Relaxed structures: CsAlF4

In CsAlF4, one Al atom in 6 was replaced by Ga or Sn. All runs used one cell of 36 atoms, in which the atoms and the lattice relaxed.

CsAlF4 (P-62m), relaxed in HSE06:
{"group": "P-62m", "cell": {"a": 9.578, "c": 3.728}, "sites": [["Al", "3g", 0, 0.2151, 0.5], ["Cs", "3f", 0, 0.5677, 0], ["F", "3f", 0, 0.2078, 0], ["F", "3g", 0, 0.847, 0.5], ["F", "6k", 0.1553, 0.417, 0.5]]}

CsAlF4 (P-62m), relaxed in r2SCAN+D3(BJ)-ATM:
{"group": "P-62m", "cell": {"a": 9.419, "c": 3.71}, "sites": [["Al", "3g", 0, 0.2181, 0.5], ["Cs", "3f", 0, 0.5699, 0], ["F", "3f", 0, 0.2098, 0], ["F", "3g", 0, 0.8448, 0.5], ["F", "6k", 0.158, 0.4232, 0.5]]}

Ga substituting for Al in CsAlF4 (P-62m), 1 in 6, relaxed in HSE06:
{"group": "Amm2", "cell": {"a": 7.513, "b": 16.593, "c": 9.615}, "sites": [["Al", "2b", 0.5, 0, 0.7844], ["Al", "4d", 0, 0.1081, 0.1089], ["Al", "4e", 0.5, 0.1075, 0.1071], ["Cs", "4c", 0.2513, 0, 0.4298], ["Cs", "8f", 0.2506, 0.2174, 0.7862], ["F", "2a", 0, 0, 0.1494], ["F", "2b", 0.5, 0, 0.152], ["F", "4c", 0.2562, 0, 0.792], ["F", "4d", 0, 0.0807, 0.9244], ["F", "4d", 0, 0.0815, 0.6521], ["F", "4d", 0, 0.1291, 0.2874], ["F", "4d", 0, 0.2097, 0.0589], ["F", "4e", 0.5, 0.0767, 0.924], ["F", "4e", 0.5, 0.078, 0.6609], ["F", "4e", 0.5, 0.1304, 0.2853], ["F", "4e", 0.5, 0.2085, 0.0538], ["F", "8f", 0.25, 0.1043, 0.1048], ["Ga", "2a", 0, 0, 0.7811]]}

Ga substituting for Al in CsAlF4 (P-62m), 1 in 6, relaxed in PBEsol:
{"group": "Amm2", "cell": {"a": 7.502, "b": 16.347, "c": 9.468}, "sites": [["Al", "2b", 0.5, 0, 0.7807], ["Al", "4d", 0, 0.11, 0.1108], ["Al", "4e", 0.5, 0.1094, 0.109], ["Cs", "4c", 0.2515, 0, 0.4286], ["Cs", "8f", 0.2507, 0.2167, 0.7868], ["F", "2a", 0, 0, 0.1522], ["F", "2b", 0.5, 0, 0.1551], ["F", "4c", 0.2561, 0, 0.7893], ["F", "4d", 0, 0.0824, 0.9225], ["F", "4d", 0, 0.0831, 0.6462], ["F", "4d", 0, 0.1313, 0.2928], ["F", "4d", 0, 0.2134, 0.0593], ["F", "4e", 0.5, 0.0783, 0.9224], ["F", "4e", 0.5, 0.0795, 0.655], ["F", "4e", 0.5, 0.1325, 0.2908], ["F", "4e", 0.5, 0.2123, 0.0544], ["F", "8f", 0.25, 0.1058, 0.1064], ["Ga", "2a", 0, 0, 0.7771]]}

Ga substituting for Al in CsAlF4 (P-62m), 1 in 6, relaxed in r2SCAN:
{"group": "Amm2", "cell": {"a": 7.489, "b": 16.394, "c": 9.497}, "sites": [["Al", "2b", 0.5, 0, 0.7822], ["Al", "4d", 0, 0.1092, 0.11], ["Al", "4e", 0.5, 0.1087, 0.1083], ["Cs", "4c", 0.2513, 0, 0.4282], ["Cs", "8f", 0.2506, 0.2163, 0.7873], ["F", "2a", 0, 0, 0.1513], ["F", "2b", 0.5, 0, 0.1537], ["F", "4c", 0.256, 0, 0.7905], ["F", "4d", 0, 0.0813, 0.9235], ["F", "4d", 0, 0.0826, 0.6484], ["F", "4d", 0, 0.1307, 0.2906], ["F", "4d", 0, 0.2119, 0.0586], ["F", "4e", 0.5, 0.0775, 0.9231], ["F", "4e", 0.5, 0.079, 0.6572], ["F", "4e", 0.5, 0.1317, 0.2887], ["F", "4e", 0.5, 0.2109, 0.0542], ["F", "8f", 0.25, 0.105, 0.1055], ["Ga", "2a", 0, 0, 0.7786]]}

Ga substituting for Al in CsAlF4 (P-62m), 1 in 6, relaxed in r2SCAN+D3(BJ)-ATM:
{"group": "Amm2", "cell": {"a": 7.476, "b": 16.311, "c": 9.449}, "sites": [["Al", "2b", 0.5, 0, 0.7814], ["Al", "4d", 0, 0.1096, 0.1104], ["Al", "4e", 0.5, 0.1091, 0.1087], ["Cs", "4c", 0.2513, 0, 0.4281], ["Cs", "8f", 0.2506, 0.2163, 0.7874], ["F", "2a", 0, 0, 0.152], ["F", "2b", 0.5, 0, 0.1542], ["F", "4c", 0.256, 0, 0.7899], ["F", "4d", 0, 0.0815, 0.9232], ["F", "4d", 0, 0.083, 0.6471], ["F", "4d", 0, 0.1312, 0.2918], ["F", "4d", 0, 0.2128, 0.0585], ["F", "4e", 0.5, 0.0778, 0.9228], ["F", "4e", 0.5, 0.0793, 0.6559], ["F", "4e", 0.5, 0.1322, 0.29], ["F", "4e", 0.5, 0.2118, 0.0544], ["F", "8f", 0.25, 0.1053, 0.1058], ["Ga", "2a", 0, 0, 0.7777]]}

Sn substituting for Al in CsAlF4 (P-62m), 1 in 6, spin-polarized, relaxed in HSE06:
{"group": "Amm2", "cell": {"a": 7.716, "b": 16.74, "c": 9.771}, "sites": [["Al", "2b", 0.5, 0, 0.7827], ["Al", "4d", 0, 0.1102, 0.1094], ["Al", "4e", 0.5, 0.1068, 0.1039], ["Cs", "4c", 0.2559, 0, 0.4244], ["Cs", "8f", 0.2571, 0.2229, 0.7929], ["F", "2a", 0, 0, 0.1068], ["F", "2b", 0.5, 0, 0.1466], ["F", "4c", 0.2704, 0, 0.7894], ["F", "4d", 0, 0.0833, 0.6377], ["F", "4d", 0, 0.109, 0.9245], ["F", "4d", 0, 0.1111, 0.2879], ["F", "4d", 0, 0.2148, 0.0977], ["F", "4e", 0.5, 0.0765, 0.9239], ["F", "4e", 0.5, 0.0783, 0.6624], ["F", "4e", 0.5, 0.1284, 0.28], ["F", "4e", 0.5, 0.2073, 0.0537], ["F", "8f", 0.2507, 0.1056, 0.1041], ["Sn", "2a", 0, 0, 0.7863]]}

Sn substituting for Al in CsAlF4 (P-62m), 1 in 6, spin-polarized, relaxed in PBEsol:
{"group": "Amm2", "cell": {"a": 7.686, "b": 16.446, "c": 9.619}, "sites": [["Al", "2b", 0.5, 0, 0.7823], ["Al", "4d", 0, 0.1118, 0.1111], ["Al", "4e", 0.5, 0.1093, 0.1071], ["Cs", "4c", 0.2558, 0, 0.4182], ["Cs", "8f", 0.255, 0.2223, 0.7942], ["F", "2a", 0, 0, 0.1243], ["F", "2b", 0.5, 0, 0.1507], ["F", "4c", 0.27, 0, 0.798], ["F", "4d", 0, 0.0894, 0.6211], ["F", "4d", 0, 0.102, 0.9227], ["F", "4d", 0, 0.12, 0.2929], ["F", "4d", 0, 0.2177, 0.0853], ["F", "4e", 0.5, 0.0793, 0.659], ["F", "4e", 0.5, 0.0794, 0.9244], ["F", "4e", 0.5, 0.1304, 0.2871], ["F", "4e", 0.5, 0.2122, 0.0573], ["F", "8f", 0.2505, 0.1073, 0.1073], ["Sn", "2a", 0, 0, 0.7687]]}

Sn substituting for Al in CsAlF4 (P-62m), 1 in 6, spin-polarized, relaxed in r2SCAN:
{"group": "Amm2", "cell": {"a": 7.676, "b": 16.474, "c": 9.64}, "sites": [["Al", "2b", 0.5, 0, 0.7831], ["Al", "4d", 0, 0.1113, 0.1105], ["Al", "4e", 0.5, 0.1085, 0.1064], ["Cs", "4c", 0.2557, 0, 0.4185], ["Cs", "8f", 0.2541, 0.2221, 0.7959], ["F", "2a", 0, 0, 0.126], ["F", "2b", 0.5, 0, 0.1494], ["F", "4c", 0.2704, 0, 0.7966], ["F", "4d", 0, 0.0893, 0.6233], ["F", "4d", 0, 0.1005, 0.9242], ["F", "4d", 0, 0.1207, 0.291], ["F", "4d", 0, 0.2165, 0.0831], ["F", "4e", 0.5, 0.0786, 0.9248], ["F", "4e", 0.5, 0.079, 0.6604], ["F", "4e", 0.5, 0.1297, 0.2853], ["F", "4e", 0.5, 0.2109, 0.0571], ["F", "8f", 0.2506, 0.1065, 0.1065], ["Sn", "2a", 0, 0, 0.7695]]}

Sn substituting for Al in CsAlF4 (P-62m), 1 in 6, spin-polarized, relaxed in r2SCAN+D3(BJ)-ATM:
{"group": "Amm2", "cell": {"a": 7.681, "b": 16.438, "c": 9.58}, "sites": [["Al", "2b", 0.5, 0, 0.7791], ["Al", "4d", 0, 0.1121, 0.1111], ["Al", "4e", 0.5, 0.1084, 0.1058], ["Cs", "4c", 0.2558, 0, 0.4222], ["Cs", "8f", 0.2563, 0.2226, 0.7959], ["F", "2a", 0, 0, 0.1167], ["F", "2b", 0.5, 0, 0.1488], ["F", "4c", 0.2708, 0, 0.7877], ["F", "4d", 0, 0.0862, 0.6301], ["F", "4d", 0, 0.1077, 0.9233], ["F", "4d", 0, 0.1176, 0.2928], ["F", "4d", 0, 0.2182, 0.0908], ["F", "4e", 0.5, 0.078, 0.9226], ["F", "4e", 0.5, 0.0797, 0.6565], ["F", "4e", 0.5, 0.1296, 0.2856], ["F", "4e", 0.5, 0.2108, 0.0557], ["F", "8f", 0.2505, 0.1067, 0.1058], ["Sn", "2a", 0, 0, 0.7803]]}
